Relaxed structures: K2BaIrO4

In K2BaIrO4, every K atom was replaced by Na, Rb or Cs. Each began in the structure of K2BaIrO4, and the atoms and the lattice relaxed within its symmetry.

Na2BaIrO4 (I-4m2), spin-polarized, relaxed in PBEsol (VASP):
{"group": "I-4m2", "cell": {"a": 5.962, "c": 6.869}, "sites": [["Ba", "2b", 0, 0, 0.5], ["Ir", "2d", 0, 0.5, 0.75], ["Na", "2a", 0, 0, 0], ["Na", "2c", 0, 0.5, 0.25], ["O", "8h", 0.2264, 0.2736, 0.75]]}

Na2BaIrO4 (I-4m2), spin-polarized, relaxed in r2SCAN (VASP):
{"group": "I-4m2", "cell": {"a": 5.976, "c": 6.941}, "sites": [["Ba", "2b", 0, 0, 0.5], ["Ir", "2d", 0, 0.5, 0.75], ["Na", "2a", 0, 0, 0], ["Na", "2c", 0, 0.5, 0.25], ["O", "8h", 0.2265, 0.2735, 0.75]]}

Rb2BaIrO4 (started in P-4m2), spin-polarized, unstable to distortion according to a learned potential, relaxed in PBEsol (VASP):
{"group": "I-4m2", "cell": {"a": 6.447, "c": 7.088}, "sites": [["Ba", "2b", 0, 0, 0.5], ["Ir", "2d", 0, 0.5, 0.75], ["O", "8h", 0.2094, 0.2906, 0.75], ["Rb", "2a", 0, 0, 0], ["Rb", "2c", 0, 0.5, 0.25]]}

Rb2BaIrO4 (started in P-4m2), spin-polarized, unstable to distortion according to a learned potential, relaxed in r2SCAN (VASP):
{"group": "I-4m2", "cell": {"a": 6.497, "c": 7.165}, "sites": [["Ba", "2b", 0, 0, 0.5], ["Ir", "2d", 0, 0.5, 0.75], ["O", "8h", 0.2083, 0.2917, 0.75], ["Rb", "2a", 0, 0, 0], ["Rb", "2c", 0, 0.5, 0.25]]}

Cs2BaIrO4 (started in I-4m2), spin-polarized, not the ground state, unstable to distortion according to a learned potential, relaxed in PBEsol (VASP):
{"group": "P-4m2", "cell": {"a": 6.645, "c": 7.279}, "sites": [["Ba", "2g", 0, 0.5, 0.7504], ["Cs", "1b", 0.5, 0.5, 0], ["Cs", "1d", 0, 0, 0.5], ["Cs", "2g", 0, 0.5, 0.2502], ["Ir", "1a", 0, 0, 0], ["Ir", "1c", 0.5, 0.5, 0.5], ["O", "4h", 0.2033, 0.2033, 0], ["O", "4i", 0.2967, 0.2967, 0.5]]}

Cs2BaIrO4 (started in I-4m2), spin-polarized, not the ground state, unstable to distortion according to a learned potential, relaxed in r2SCAN (VASP):
{"group": "P-4m2", "cell": {"a": 6.715, "c": 7.391}, "sites": [["Ba", "2g", 0, 0.5, 0.7499], ["Cs", "1b", 0.5, 0.5, 0], ["Cs", "1d", 0, 0, 0.5], ["Cs", "2g", 0, 0.5, 0.25], ["Ir", "1a", 0, 0, 0], ["Ir", "1c", 0.5, 0.5, 0.5], ["O", "4h", 0.2017, 0.2017, 0], ["O", "4i", 0.2983, 0.2983, 0.5]]}

Rb2BaIrO4 (I-4m2), held on the lattice of K2BaIrO4, spin-polarized, relaxed in HSE06 (VASP):
{"group": "I-4m2", "cell": {"a": 6.326, "c": 7.105}, "sites": [["Ba", "2b", 0, 0, 0.5], ["Ir", "2d", 0, 0.5, 0.75], ["O", "8h", 0.2113, 0.2887, 0.75], ["Rb", "2a", 0, 0, 0], ["Rb", "2c", 0, 0.5, 0.25]]}

Rb2BaIrO4 (I-4m2), held on the lattice of K2BaIrO4, spin-polarized, relaxed in PBEsol (VASP):
{"group": "I-4m2", "cell": {"a": 6.286, "c": 6.973}, "sites": [["Ba", "2b", 0, 0, 0.5], ["Ir", "2d", 0, 0.5, 0.75], ["O", "8h", 0.2131, 0.2869, 0.75], ["Rb", "2a", 0, 0, 0], ["Rb", "2c", 0, 0.5, 0.25]]}

Rb2BaIrO4 (I-4m2), held on the lattice of K2BaIrO4, spin-polarized, relaxed in r2SCAN (VASP):
{"group": "I-4m2", "cell": {"a": 6.326, "c": 7.035}, "sites": [["Ba", "2b", 0, 0, 0.5], ["Ir", "2d", 0, 0.5, 0.75], ["O", "8h", 0.2122, 0.2878, 0.75], ["Rb", "2a", 0, 0, 0], ["Rb", "2c", 0, 0.5, 0.25]]}
